Relaxed structures: NbMoO4

In NbMoO4, every Mo atom was replaced by Ru, Ta or W. Each began in the structure of NbMoO4, and the atoms and the lattice relaxed within its symmetry.

NbMoO4 (Cmmm), unstable to distortion according to a learned potential, relaxed in PBE (VASP):
{"group": "Cmmm", "cell": {"a": 6.991, "b": 7.03, "c": 2.826}, "sites": [["Mo", "2a", 0, 0, 0], ["Nb", "2c", 0, 0.5, 0.5], ["O", "4g", 0.2153, 0.5, 0], ["O", "4j", 0, 0.2116, 0.5]]}

NbMoO4 (Cmmm), unstable to distortion according to a learned potential, relaxed in PBE+U (our DFT code):
{"group": "Cmmm", "cell": {"a": 6.991, "b": 7.039, "c": 2.83}, "sites": [["Mo", "2a", 0, 0, 0], ["Nb", "2c", 0, 0.5, 0.5], ["O", "4g", 0.2174, 0.5, 0], ["O", "4j", 0, 0.2143, 0.5]]}

NbRuO4 (Cmmm), spin-polarized, unstable to distortion according to a learned potential, relaxed in PBE (VASP):
{"group": "Cmmm", "cell": {"a": 6.697, "b": 6.734, "c": 3.048}, "sites": [["Nb", "2c", 0, 0.5, 0.5], ["O", "4h", 0.2006, 0, 0.5], ["O", "4i", 0, 0.3038, 0], ["Ru", "2a", 0, 0, 0]]}

NbRuO4 (Cmmm), spin-polarized, unstable to distortion according to a learned potential, relaxed in PBE+U (our DFT code):
{"group": "Cmmm", "cell": {"a": 6.696, "b": 6.736, "c": 3.049}, "sites": [["Nb", "2c", 0, 0.5, 0.5], ["O", "4h", 0.2003, 0, 0.5], ["O", "4i", 0, 0.3037, 0], ["Ru", "2a", 0, 0, 0]]}

NbTaO4 (Cmmm), unstable to distortion according to a learned potential, relaxed in PBE (VASP):
{"group": "Cmmm", "cell": {"a": 7.029, "b": 7.036, "c": 2.913}, "sites": [["Nb", "2c", 0, 0.5, 0.5], ["O", "4h", 0.2085, 0, 0.5], ["O", "4i", 0, 0.2862, 0], ["Ta", "2a", 0, 0, 0]]}

NbTaO4 (Cmmm), unstable to distortion according to a learned potential, relaxed in PBE+U (our DFT code):
{"group": "Cmmm", "cell": {"a": 7.029, "b": 7.035, "c": 2.912}, "sites": [["Nb", "2c", 0, 0.5, 0.5], ["O", "4h", 0.208, 0, 0.5], ["O", "4i", 0, 0.2858, 0], ["Ta", "2a", 0, 0, 0]]}

NbWO4 (Cmmm), unstable to distortion according to a learned potential, relaxed in PBE+U (our DFT code):
{"group": "Cmmm", "cell": {"a": 7.033, "b": 7.097, "c": 2.795}, "sites": [["Nb", "2c", 0, 0.5, 0.5], ["O", "4g", 0.2206, 0.5, 0], ["O", "4j", 0, 0.2111, 0.5], ["W", "2a", 0, 0, 0]]}
